Relaxed structures: MgLi2SiS2Se2

The S and Se atoms of MgLi2SiS2Se2 were arranged in different patterns on the sites that they share. All patterns used one cell of 16 atoms with 8 of these sites, and the atoms and the lattice relaxed.

MgLi2SiS2Se2 (P1), relaxed in PBEsol (GPAW):
16
Lattice="6.2297 -2.7659 0.1767 3.7388 2.7659 5.0992 -2.4914 -5.5328 4.9234" pbc="T T T"
Se 4.292 -1.549 0.886
Li 2.421 0.019 1.448
S 0.46 -1.272 1.948
Si 4.984 -2.846 2.638
S 3.278 -4.038 3.152
Li 1.317 -2.747 3.652
Se -0.554 -4.315 4.214
Se 5.676 -1.549 4.39
Mg 3.738 -5.493 5.1
Mg 3.738 0.039 5.099
Se 1.801 -1.549 5.809
Li 6.16 -2.747 6.547
S 4.199 -4.038 7.048
Si 2.493 -2.847 7.561
S 0.787 -4.039 8.075
Li 5.055 -5.514 8.752

MgLi2SiS2Se2 (Fmm2), relaxed in PBEsol (GPAW):
{"group": "Fmm2", "cell": {"a": 7.729, "b": 7.917, "c": 11.266}, "sites": [["Li", "8b", 0.25, 0.25, 0.2512], ["Mg", "4a", 0, 0, 0.4855], ["S", "8d", 0.222, 0, 0.872], ["Se", "8c", 0, 0.2275, 0.111], ["Si", "4a", 0, 0, 0.9872]]}

MgLi2SiS2Se2 (Pm), Pm order with 50% unlike pairs, relaxed in PBEsol (GPAW):
{"group": "Pm", "cell": {"a": 6.861, "b": 7.814, "c": 6.868, "beta": 110.62}, "sites": [["Li", "2c", 0.2462, 0.2518, 0.7315], ["Li", "2c", 0.7609, 0.2521, 0.2766], ["Mg", "1a", 0.7466, 0, 0.748], ["Mg", "1b", 0.2612, 0.5, 0.2594], ["S", "1a", 0.3606, 0, 0.589], ["S", "1b", 0.4155, 0.5, 0.6448], ["S", "2c", 0.8685, 0.2779, 0.6448], ["Se", "1a", 0.9027, 0, 0.1516], ["Se", "1b", 0.858, 0.5, 0.1063], ["Se", "2c", 0.3781, 0.2274, 0.1237], ["Si", "1a", 0.2566, 0, 0.255], ["Si", "1b", 0.7505, 0.5, 0.7517]]}
